Relaxed structures: TiO2

The amount of N in strained TiO2 was varied, by putting it in place of one O atom in cells of 30, 12 and 6 atoms. In each cell the atoms and the lattice normal to the strained plane relaxed.

N substituting for O in TiO2 (I41/amd), under +2.4% of biaxial strain in the (001) plane, 5% N, spin-polarized, relaxed in PBE (Quantum ESPRESSO):
30
Lattice="-5.841 -1.947 4.7068 1.947 -5.841 4.7068 5.841 1.947 4.7068" pbc="T T T"
Ti -0.003 -1.95 2.364
O 0.046 -1.967 4.317
N -3.894 -1.947 4.422
Ti 1.927 -5.845 4.723
Ti -1.927 -1.943 4.723
Ti 1.962 -1.933 4.704
O -1.991 -3.885 5.078
O 1.991 -3.903 5.078
O 1.947 0 5.054
O -1.936 -5.852 6.687
O 1.895 -5.847 6.707
O -1.895 -1.941 6.707
O 1.936 -1.936 6.687
O 5.841 -1.947 6.668
Ti -1.949 -3.878 7.056
Ti 1.949 -3.91 7.056
Ti 1.947 0 7.056
O -3.873 -3.887 7.425
O 0 -3.894 7.427
O 3.873 -3.901 7.425
O 3.908 -0.017 7.428
O -1.937 -3.88 9.039
O 1.937 -3.908 9.039
O 5.795 -3.874 9.024
Ti 0 -3.894 9.401
Ti 3.879 -3.908 9.411
O -0.034 -5.852 9.771
O 0.034 -1.936 9.771
Ti 0.003 -5.838 11.778
O 1.933 -5.824 12.135

N substituting for O in TiO2 (I41/amd), under +2.4% of biaxial strain in the (001) plane, 12.5% N, spin-polarized, relaxed in PBE (Quantum ESPRESSO):
12
Lattice="1.947 -1.947 4.7294 -1.947 1.947 4.7294 -3.894 -3.894 0" pbc="T T T"
O -0.052 0.009 1.999
Ti -3.894 -1.947 2.374
O -1.942 -1.978 2.726
O 0 -1.947 4.317
N -3.894 -1.947 4.433
Ti -1.916 -1.956 4.737
Ti 1.916 -1.938 4.737
O -1.947 -3.894 5.068
O -1.947 0 5.088
O -1.895 -1.956 6.729
Ti -1.947 0 7.09
O -3.899 -3.863 7.455

N substituting for O in TiO2 (I41/amd), under +2.4% of biaxial strain in the (001) plane, 25% N, spin-polarized, relaxed in PBE (Quantum ESPRESSO):
6
Lattice="-3.894 0 0 0 -3.894 0 -1.947 -1.947 4.7491" pbc="T T T"
Ti -3.894 -3.894 0.006
O -3.894 -1.947 0.327
O -3.894 -3.894 2.016
Ti -3.894 -1.947 2.387
O -1.947 -1.947 2.729
N -3.894 -1.947 4.408
